Relaxed structures: HfO2

Films of HfO2 with (110) faces were cut to different thicknesses. Each has the bulk's composition, and bare surfaces. The in-plane lattice was held at the bulk's, and all atoms relaxed.

HfO2 (P21/c), relaxed in r2SCAN+D3(BJ):
{"group": "P2_1/c", "cell": {"a": 5.097, "b": 5.179, "c": 5.271, "beta": 99.36}, "sites": [["Hf", "4e", 0.2234, 0.0416, 0.2918], ["O", "4e", 0.0529, 0.7418, 0.5203], ["O", "4e", 0.4278, 0.162, 0.6598]]}

The (110) surface of HfO2 (P21/c), 3.6 Å film, relaxed in HSE06:
12
Lattice="5.3009 0.0017 0 -0.8537 7.2342 0 0 0 15.2429" pbc="T T F"
O 0.001 1.052 6.577
O 0.077 4.162 6.566
O 2.822 1.003 6.71
O 2.864 4.621 6.848
Hf 4.013 2.749 7.153
Hf 3.198 6.64 7.189
Hf 1.289 0.978 8.09
Hf 1.25 4.322 8.054
O 1.584 6.341 8.394
O 2.48 2.724 8.533
O 0.001 2.674 8.666
O 4.372 6.8 8.677

The (110) surface of HfO2 (P21/c), 3.6 Å film, relaxed in PBEsol:
12
Lattice="5.2708 0 0 -0.8512 7.214 0 0 0 15.2429" pbc="T T F"
O 0.001 1.053 6.571
O 0.06 4.17 6.569
O 2.802 0.997 6.7
O 2.834 4.598 6.838
Hf 3.985 2.737 7.16
Hf 3.184 6.612 7.184
Hf 1.286 0.978 8.083
Hf 1.236 4.317 8.059
O 1.586 6.331 8.405
O 2.469 2.719 8.543
O -0.001 2.662 8.672
O 4.359 6.759 8.674

The (110) surface of HfO2 (P21/c), 3.6 Å film, relaxed in r2SCAN:
12
Lattice="5.295 0.0051 0 -0.8482 7.2308 0 0 0 15.2429" pbc="T T F"
O 0.006 1.056 6.574
O 0.058 4.19 6.58
O 2.821 1.002 6.704
O 2.842 4.613 6.836
Hf 4.004 2.752 7.158
Hf 3.207 6.628 7.179
Hf 1.294 0.977 8.085
Hf 1.243 4.332 8.064
O 1.608 6.347 8.407
O 2.478 2.728 8.539
O -0.002 2.668 8.669
O 4.392 6.77 8.663

The (110) surface of HfO2 (P21/c), 3.6 Å film, relaxed in r2SCAN+D3(BJ):
12
Lattice="5.2713 0.0081 0 -0.8402 7.2178 0 0 0 15.2429" pbc="T T F"
O 0.01 1.056 6.574
O 0.043 4.207 6.592
O 2.807 0.998 6.7
O 2.81 4.601 6.824
Hf 3.983 2.751 7.154
Hf 3.205 6.609 7.169
Hf 1.294 0.975 8.088
Hf 1.232 4.334 8.074
O 1.626 6.343 8.419
O 2.47 2.728 8.543
O -0.005 2.662 8.669
O 4.394 6.737 8.651

The (110) surface of HfO2 (P21/c), 7.2 Å film, relaxed in HSE06:
24
Lattice="5.3009 0.0017 0 -0.8537 7.2342 0 0 0 18.8483" pbc="T T F"
O -0.1 1.066 6.588
O 2.71 1.119 6.617
O 0.142 4.052 6.678
O 2.868 4.635 6.873
Hf 3.047 6.693 6.994
Hf 3.941 2.785 7.091
Hf 1.235 0.97 8.14
O 1.415 6.406 8.122
Hf 1.229 4.352 8.25
O 2.452 2.691 8.592
O 4.098 6.776 8.608
O -0.183 2.63 8.768
O 0.185 4.822 10.081
O 1.206 0.677 10.241
O 2.851 4.762 10.256
Hf 4.074 3.101 10.599
O 3.888 1.047 10.726
Hf 4.068 6.483 10.708
Hf 1.362 4.668 11.757
Hf 2.257 0.76 11.854
O 2.435 2.818 11.975
O -0.14 3.399 12.17
O 2.593 6.334 12.231
O 0.102 6.385 12.26

The (110) surface of HfO2 (P21/c), 7.2 Å film, relaxed in PBEsol:
24
Lattice="5.2708 0 0 -0.8512 7.214 0 0 0 18.8483" pbc="T T F"
O -0.087 1.058 6.582
O 2.696 1.118 6.617
O 0.18 4.016 6.682
O 2.882 4.61 6.894
Hf 3.033 6.667 6.997
Hf 3.94 2.764 7.109
Hf 1.239 0.965 8.137
O 1.4 6.378 8.122
Hf 1.245 4.324 8.27
O 2.474 2.665 8.627
O 4.065 6.768 8.615
O -0.152 2.611 8.785
O 0.152 4.819 10.063
O 1.206 0.663 10.233
O 2.797 4.765 10.221
Hf 4.026 3.106 10.579
O 3.871 1.052 10.726
Hf 4.031 6.465 10.711
Hf 1.331 4.666 11.739
Hf 2.238 0.763 11.851
O 2.389 2.821 11.954
O -0.18 3.414 12.166
O 2.575 6.312 12.231
O 0.087 6.372 12.266

The (110) surface of HfO2 (P21/c), 7.2 Å film, relaxed in r2SCAN:
24
Lattice="5.295 0.0051 0 -0.8482 7.2308 0 0 0 18.8483" pbc="T T F"
O -0.084 1.065 6.583
O 2.716 1.125 6.616
O 0.167 4.048 6.685
O 2.886 4.629 6.882
Hf 3.059 6.69 6.992
Hf 3.954 2.785 7.098
Hf 1.246 0.971 8.139
O 1.427 6.404 8.128
Hf 1.247 4.349 8.264
O 2.472 2.683 8.613
O 4.101 6.777 8.607
O -0.165 2.621 8.776
O 0.172 4.827 10.073
O 1.201 0.676 10.241
O 2.83 4.77 10.236
Hf 4.055 3.105 10.584
O 3.875 1.049 10.72
Hf 4.056 6.483 10.709
Hf 1.348 4.669 11.75
Hf 2.244 0.764 11.856
O 2.416 2.824 11.966
O -0.16 3.401 12.163
O 2.586 6.328 12.232
O 0.091 6.383 12.265

The (110) surface of HfO2 (P21/c), 7.2 Å film, relaxed in r2SCAN+D3(BJ):
24
Lattice="5.2713 0.0081 0 -0.8402 7.2178 0 0 0 18.8483" pbc="T T F"
O -0.074 1.062 6.58
O 2.705 1.125 6.614
O 0.177 4.045 6.686
O 2.878 4.62 6.88
Hf 3.055 6.678 6.987
Hf 3.945 2.782 7.095
Hf 1.247 0.97 8.143
O 1.433 6.395 8.136
Hf 1.25 4.343 8.272
O 2.475 2.678 8.619
O 4.091 6.766 8.603
O -0.154 2.616 8.775
O 0.165 4.819 10.074
O 1.191 0.677 10.245
O 2.808 4.765 10.229
Hf 4.033 3.101 10.576
O 3.85 1.049 10.712
Hf 4.036 6.474 10.705
Hf 1.338 4.661 11.754
Hf 2.228 0.765 11.862
O 2.404 2.823 11.968
O -0.166 3.391 12.162
O 2.578 6.319 12.234
O 0.085 6.373 12.268

The (110) surface of HfO2 (P21/c), 10.8 Å film, relaxed in HSE06:
36
Lattice="5.3009 0.0017 0 -0.8537 7.2342 0 0 0 22.4537" pbc="T T F"
O -0.075 1.066 6.577
O 2.723 1.152 6.634
O 0.212 4.038 6.707
O 2.918 4.642 6.904
Hf 3.045 6.713 6.959
Hf 3.995 2.797 7.077
O 1.392 6.401 8.068
Hf 1.253 0.971 8.176
Hf 1.267 4.367 8.317
O 2.526 2.695 8.643
O 4.065 6.83 8.587
O -0.138 2.609 8.766
O 0.079 4.798 10.099
O 2.745 4.867 10.177
O 1.247 0.553 10.263
Hf 3.943 3.123 10.452
Hf 4.005 6.528 10.634
O 3.9 1.085 10.792
O 2.258 2.859 11.662
Hf 1.3 4.651 11.82
Hf 2.215 0.821 12.002
O -0.39 3.389 12.191
O 2.56 6.312 12.277
O -0.075 6.379 12.354
O 0.995 1.334 13.687
O 3.632 1.249 13.811
O 1.239 4.349 13.867
Hf 4.037 6.812 14.137
Hf 4.905 2.974 14.277
O 3.912 4.777 14.386
Hf 2.163 1.148 15.377
Hf 2.26 4.466 15.494
O 2.387 6.537 15.549
O -0.208 7.139 15.747
O 3.436 2.793 15.82
O 0.933 2.877 15.877

The (110) surface of HfO2 (P21/c), 10.8 Å film, relaxed in PBEsol:
36
Lattice="5.2708 0 0 -0.8512 7.214 0 0 0 22.4537" pbc="T T F"
O -0.072 1.045 6.577
O 2.699 1.137 6.635
O 0.234 3.988 6.701
O 2.92 4.608 6.927
Hf 3.024 6.676 6.97
Hf 3.977 2.764 7.096
O 1.36 6.359 8.06
Hf 1.249 0.956 8.177
Hf 1.263 4.328 8.324
O 4.018 6.817 8.606
O 2.522 2.662 8.665
O -0.125 2.586 8.785
O 0.064 4.786 10.088
O 2.713 4.86 10.166
O 1.264 0.525 10.256
Hf 3.917 3.119 10.452
Hf 3.982 6.503 10.649
O 3.903 1.088 10.812
O 2.219 2.843 11.642
Hf 1.289 4.642 11.805
Hf 2.206 0.812 12.002
O 4.858 3.406 12.197
O 2.558 6.285 12.288
O -0.064 6.359 12.365
O 0.976 1.346 13.669
O 3.6 1.27 13.789
O 1.252 4.328 13.848
Hf 4.008 6.817 14.129
Hf 4.873 2.975 14.277
O 3.911 4.786 14.394
Hf 2.145 1.168 15.358
Hf 2.247 4.469 15.484
O 2.351 6.537 15.527
O 3.423 2.794 15.819
O -0.234 7.157 15.753
O 0.923 2.886 15.876

The (110) surface of HfO2 (P21/c), 10.8 Å film, relaxed in r2SCAN:
36
Lattice="5.295 0.0051 0 -0.8482 7.2308 0 0 0 22.4537" pbc="T T F"
O -0.064 1.058 6.573
O 2.724 1.151 6.63
O 0.229 4.024 6.704
O 2.931 4.632 6.911
Hf 3.053 6.705 6.959
Hf 3.999 2.79 7.082
O 1.393 6.392 8.064
Hf 1.261 0.967 8.174
Hf 1.274 4.358 8.32
O 4.061 6.83 8.591
O 2.531 2.684 8.653
O -0.129 2.598 8.774
O 0.081 4.799 10.093
O 2.742 4.872 10.169
O 1.257 0.545 10.261
Hf 3.942 3.126 10.451
Hf 4.005 6.525 10.638
O 3.907 1.089 10.798
O 2.247 2.858 11.655
Hf 1.301 4.652 11.815
Hf 2.212 0.821 12.003
O -0.398 3.397 12.193
O 2.563 6.306 12.284
O -0.07 6.374 12.361
O 0.988 1.343 13.68
O 3.623 1.262 13.801
O 1.245 4.347 13.863
Hf 4.032 6.82 14.133
Hf 4.893 2.979 14.28
O 3.913 4.786 14.389
Hf 2.155 1.157 15.372
Hf 2.253 4.473 15.495
O 2.374 6.545 15.542
O -0.219 7.148 15.749
O 3.43 2.795 15.824
O 0.923 2.884 15.881

The (110) surface of HfO2 (P21/c), 10.8 Å film, relaxed in r2SCAN+D3(BJ):
36
Lattice="5.2713 0.0081 0 -0.8402 7.2178 0 0 0 22.4537" pbc="T T F"
O -0.054 1.05 6.571
O 2.714 1.15 6.629
O 0.243 4.011 6.702
O 2.929 4.621 6.915
Hf 3.049 6.691 6.956
Hf 3.99 2.784 7.081
O 1.39 6.377 8.062
Hf 1.261 0.964 8.179
Hf 1.276 4.348 8.327
O 4.043 6.825 8.594
O 2.531 2.676 8.658
O -0.119 2.592 8.776
O 0.079 4.79 10.092
O 2.726 4.867 10.166
O 1.262 0.536 10.26
Hf 3.926 3.122 10.447
Hf 3.992 6.514 10.638
O 3.899 1.092 10.806
O 2.229 2.852 11.647
Hf 1.296 4.648 11.816
Hf 2.203 0.822 12.006
O 4.867 3.408 12.194
O 2.562 6.294 12.288
O -0.062 6.363 12.362
O 0.976 1.343 13.678
O 3.597 1.268 13.795
O 1.246 4.336 13.859
Hf 4.013 6.813 14.127
Hf 4.868 2.979 14.275
O 3.898 4.784 14.391
Hf 2.139 1.16 15.373
Hf 2.239 4.47 15.498
O 2.359 6.54 15.539
O 3.415 2.794 15.825
O -0.226 7.142 15.751
O 0.911 2.885 15.883
